Relaxed structures: KNdTe2

In KNdTe2, every K atom was replaced by Rb or Cs. Each began in the structure of KNdTe2, and the atoms and the lattice relaxed within its symmetry.

RbNdTe2 (R-3m), spin-polarized, relaxed in PBEsol (VASP):
{"group": "R-3m", "cell": {"a": 4.573, "c": 25.168}, "sites": [["Nd", "3a", 0, 0, 0], ["Rb", "3b", 0, 0, 0.5], ["Te", "6c", 0, 0, 0.2654]]}

CsNdTe2 (R-3m), spin-polarized, relaxed in PBEsol (VASP):
{"group": "R-3m", "cell": {"a": 4.594, "c": 26.298}, "sites": [["Cs", "3b", 0, 0, 0.5], ["Nd", "3a", 0, 0, 0], ["Te", "6c", 0, 0, 0.2686]]}

RbNdTe2 (R-3m), held on the lattice of KNdTe2, spin-polarized, relaxed in PBEsol (VASP):
{"group": "R-3m", "cell": {"a": 4.545, "c": 24.247}, "sites": [["Nd", "3a", 0, 0, 0], ["Rb", "3b", 0, 0, 0.5], ["Te", "6c", 0, 0, 0.264]]}
